Relaxed structures: CdGa2

In CdGa2, one Ga atom in 18 was replaced by Al, Si or Zn. All runs used one cell of 27 atoms, in which the atoms and the lattice relaxed.

CdGa2 (P-3m1), relaxed in PBE (GPAW):
{"group": "P-3m1", "cell": {"a": 3.177, "c": 6.978}, "sites": [["Cd", "1a", 0, 0, 0], ["Ga", "2d", "1/3", "2/3", 0.344]]}

Al substituting for Ga in CdGa2 (P-3m1), 1 in 18, relaxed in PBE (GPAW):
{"group": "R3m", "cell": {"a": 9.521, "c": 20.946}, "sites": [["Al", "3a", 0, 0, 0.0002], ["Cd", "9b", 0.108, 0.554, 0.8965], ["Cd", "9b", 0.1085, 0.2171, 0.8799], ["Cd", "9b", 0.1092, 0.2184, 0.5571], ["Ga", "3a", 0, 0, 0.3416], ["Ga", "3a", 0, 0, 0.6751], ["Ga", "9b", 0.2093, 0.1046, 0.1114], ["Ga", "9b", 0.2116, 0.4232, 0.4353], ["Ga", "9b", 0.2188, 0.4376, 0.1092], ["Ga", "18c", 0.0006, 0.3156, 0.0025]]}

Si substituting for Ga in CdGa2 (P-3m1), 1 in 18, relaxed in PBE (GPAW):
{"group": "R3m", "cell": {"a": 9.294, "c": 21.852}, "sites": [["Cd", "9b", 0.1096, 0.2191, 0.8901], ["Cd", "9b", 0.1106, 0.5553, 0.8874], ["Cd", "9b", 0.1111, 0.2222, 0.5562], ["Ga", "3a", 0, 0, 0.3349], ["Ga", "3a", 0, 0, 0.671], ["Ga", "9b", 0.2189, 0.1094, 0.44], ["Ga", "9b", 0.2208, 0.4415, 0.7736], ["Ga", "9b", 0.2212, 0.4423, 0.4399], ["Ga", "18c", 0.0015, 0.3311, 0.0033], ["Si", "3a", 0, 0, 0.0125]]}

Zn substituting for Ga in CdGa2 (P-3m1), 1 in 18, relaxed in PBE (GPAW):
{"group": "R3m", "cell": {"a": 9.482, "c": 20.916}, "sites": [["Cd", "9b", 0.1104, 0.2208, 0.891], ["Cd", "9b", 0.1106, 0.5553, 0.8887], ["Cd", "9b", 0.1107, 0.2214, 0.5545], ["Ga", "3a", 0, 0, 0.3367], ["Ga", "3a", 0, 0, 0.67], ["Ga", "9b", 0.2177, 0.1089, 0.1065], ["Ga", "9b", 0.2203, 0.1102, 0.7745], ["Ga", "9b", 0.222, 0.4441, 0.1067], ["Ga", "18c", 0.0007, 0.3351, 0.3374], ["Zn", "3a", 0, 0, 0.0033]]}
